Crystal record: Fe2Pd3Au (Cmmm)

The starting structure is a calculated one from the Alexandria database (agm003423029).

How was it computed?
PBEsol: plane-wave DFT (VASP), gave the structure
PET-OMat-S: machine-learned potential, relaxed for itself
r2SCAN: meta-GGA DFT (VASP), at the PBEsol geometry

Computing times, on virtual CPUs of a shared Intel Xeon server
Method | k-points | One run
PBEsol (VASP) | 10×10×10 | not given
r2SCAN (VASP) | 10×10×10 | not given
PET-OMat-S | n/a | 1.1 s on 1 CPU
PBEsol+DMFT (w2dynamics) | 10×10×10 | 19 min on 8 CPUs
One run is the wall time to compute the 6-atom cell from scratch, at fixed geometry with those k-points, plus any analysis of its bands, orbitals and charges, which differs between methods. DMFT's k-points and times are for primitive cells, which can have fewer atoms, and one run covers its bands and all the iterations of its loop.

The density of states is a broadened average over interpolated bands, and can be 20% or more from the value at the Fermi level itself. Bulk Fe2Pd3Au was computed with parallel spins. At its relaxed geometry under PBEsol, the lower of two antiparallel starts ends about 20 meV per magnetic atom higher, and no other order was tried.

What does the calculation predict?
Property | PBEsol | PET-OMat-S | r2SCAN
Formation energy (eV/atom) | −0.041 | −0.072 | n/a
Spin moment per atom (μB) | 1.18 | n/a | 1.25
Volume per atom (Å³) | 14.10 | 14.84 | n/a
Bulk modulus (GPa) | n/a | 142 | n/a
Density of states within 0.4 eV of E_F (states/eV per atom) | 0.83 | n/a | 0.62

It has no band gap in PBEsol, and the states at the Fermi level are mainly Fe d and Pd d. The force field EAM disagrees on the bulk modulus, giving 182 GPa. Dynamical mean-field theory (PBEsol+DMFT in w2dynamics; U = 6.6 eV and J = 0.82 eV on Fe d; U = 5.1 eV and J = 0.7 eV on Pd d) describes the paramagnet at 600 K. Such results depend on U and J. The paramagnet is a metal whose carriers scatter strongly off the large moments of Fe, so no mass enhancement is given. It has unscreened d moments of up to 2.9 μB.

What is known of its stability?
At 0 K, PET-OMat-S finds no imaginary vibration in a supercell of 48 atoms.

Where are the atoms?
The crystal is orthorhombic (Cmmm). Its primitive cell in POSCAR format:
Fe2Pd3Au
1.0
1.9325 -5.7633 0
1.9325 5.7633 0
0 0 3.7992
Fe Pd Au
2 3 1
Direct
0.6738 0.3262 0
0.3262 0.6738 0
0.5 0.5 0.5
0.8291 0.1709 0.5
0.1709 0.8291 0.5
0 0 0